Relaxed structures: Li2S

Films of Li2S with (110) faces were cut to different thicknesses. Each has the bulk's composition, and bare surfaces. The in-plane lattice was held at the bulk's, and all atoms relaxed.

Li2S (Fm-3m), relaxed in PBE (our DFT code):
{"group": "Fm-3m", "cell": {"a": 5.706}, "sites": [["Li", "8c", 0.25, 0.25, 0.25], ["S", "4a", 0, 0, 0]]}

The (110) surface of Li2S (Fm-3m), 4.0 Å film, relaxed in PBE (our DFT code):
6
Lattice="4.0345 0 0 0 5.7057 0 0 0 15.0245" pbc="T T F"
Li 0 1.574 6.625
S 2.017 2.853 6.627
Li 0 4.132 6.625
S 0 0 8.398
Li 2.017 1.279 8.399
Li 2.017 4.427 8.399

The (110) surface of Li2S (Fm-3m), 4.0 Å film, relaxed in PBEsol (GPAW):
6
Lattice="4.0268 0 0 0 5.6947 0 0 0 15.0245" pbc="T T F"
Li 0 1.56 6.609
S 2.013 2.847 6.622
Li 0 4.134 6.609
S 0 0 8.403
Li 2.013 1.287 8.416
Li 2.013 4.408 8.416

The (110) surface of Li2S (Fm-3m), 4.0 Å film, relaxed in r2SCAN (our DFT code):
6
Lattice="4.0239 0 0 0 5.6906 0 0 0 15.0245" pbc="T T F"
Li 0 1.566 6.617
S 2.012 2.845 6.63
Li 0 4.125 6.617
S 0 0 8.395
Li 2.012 1.28 8.408
Li 2.012 4.411 8.408

The (110) surface of Li2S (Fm-3m), 6.1 Å film, relaxed in PBE (our DFT code):
9
Lattice="4.0345 0 0 0 5.7057 0 0 0 17.049" pbc="T T F"
S 2.017 2.853 6.531
Li 0 1.58 6.636
Li 0 4.126 6.636
S 0 0 8.524
Li 2.017 1.459 8.524
Li 2.017 4.247 8.524
Li 0 1.58 10.413
Li 0 4.126 10.413
S 2.017 2.853 10.518

The (110) surface of Li2S (Fm-3m), 6.1 Å film, relaxed in PBEsol (GPAW):
9
Lattice="4.0268 0 0 0 5.6947 0 0 0 17.049" pbc="T T F"
S 2.013 2.847 6.53
Li 0 1.568 6.625
Li 0 4.127 6.625
S 0 0 8.524
Li 2.013 1.456 8.524
Li 2.013 4.238 8.524
Li 0 1.568 10.424
Li 0 4.127 10.424
S 2.013 2.847 10.519

The (110) surface of Li2S (Fm-3m), 6.1 Å film, relaxed in r2SCAN (our DFT code):
9
Lattice="4.0239 0 0 0 5.6906 0 0 0 17.049" pbc="T T F"
S 2.012 2.845 6.539
Li 0 1.571 6.627
Li 0 4.12 6.627
S 0 0 8.524
Li 2.012 1.452 8.524
Li 2.012 4.238 8.524
Li 0 1.571 10.422
Li 0 4.12 10.422
S 2.012 2.845 10.51

The (110) surface of Li2S (Fm-3m), 8.1 Å film, relaxed in PBE (our DFT code):
12
Lattice="4.0345 0 0 0 5.7057 0 0 0 19.0734" pbc="T T F"
Li 0 1.578 6.636
S 2.017 2.853 6.573
Li 0 4.128 6.636
S 0 0 8.472
Li 2.017 1.436 8.534
Li 2.017 4.27 8.534
Li 0 1.417 10.54
Li 0 4.288 10.54
S 2.017 2.853 10.602
Li 2.017 1.275 12.437
Li 2.017 4.431 12.437
S 0 0 12.501

The (110) surface of Li2S (Fm-3m), 8.1 Å film, relaxed in PBEsol (GPAW):
12
Lattice="4.0268 0 0 0 5.6947 0 0 0 19.0734" pbc="T T F"
Li 0 1.566 6.625
S 2.013 2.847 6.573
Li 0 4.128 6.625
S 0 0 8.476
Li 2.013 1.434 8.539
Li 2.013 4.261 8.539
Li 0 1.413 10.535
Li 0 4.281 10.535
S 2.013 2.847 10.598
Li 2.013 1.281 12.448
Li 2.013 4.414 12.448
S 0 0 12.5

The (110) surface of Li2S (Fm-3m), 8.1 Å film, relaxed in r2SCAN (our DFT code):
12
Lattice="4.0239 0 0 0 5.6906 0 0 0 19.0734" pbc="T T F"
Li 0 1.569 6.631
S 2.012 2.845 6.582
Li 0 4.121 6.631
S 0 0 8.477
Li 2.012 1.431 8.537
Li 2.012 4.26 8.537
Li 0 1.414 10.536
Li 0 4.276 10.536
S 2.012 2.845 10.597
Li 2.012 1.276 12.442
Li 2.012 4.415 12.442
S 0 0 12.491

The (110) surface of Li2S (Fm-3m), 10.1 Å film, relaxed in PBE (our DFT code):
15
Lattice="4.0345 0 0 0 5.7057 0 0 0 21.0979" pbc="T T F"
Li 0 1.579 6.641
S 2.017 2.853 6.559
Li 0 4.127 6.641
S 0 0 8.497
Li 2.017 1.441 8.528
Li 2.017 4.264 8.528
Li 0 1.432 10.549
S 2.017 2.853 10.549
Li 0 4.274 10.549
S 0 0 12.601
Li 2.017 1.441 12.57
Li 2.017 4.264 12.57
Li 0 1.579 14.457
S 2.017 2.853 14.539
Li 0 4.127 14.457

The (110) surface of Li2S (Fm-3m), 10.1 Å film, relaxed in PBEsol (GPAW):
15
Lattice="4.0268 0 0 0 5.6947 0 0 0 21.0979" pbc="T T F"
Li 0 1.567 6.632
S 2.013 2.847 6.56
Li 0 4.128 6.632
S 0 0 8.502
Li 2.013 1.439 8.533
Li 2.013 4.256 8.533
Li 0 1.428 10.549
S 2.013 2.847 10.549
Li 0 4.267 10.549
S 0 0 12.596
Li 2.013 1.439 12.565
Li 2.013 4.256 12.565
Li 0 1.567 14.466
S 2.013 2.847 14.538
Li 0 4.128 14.466
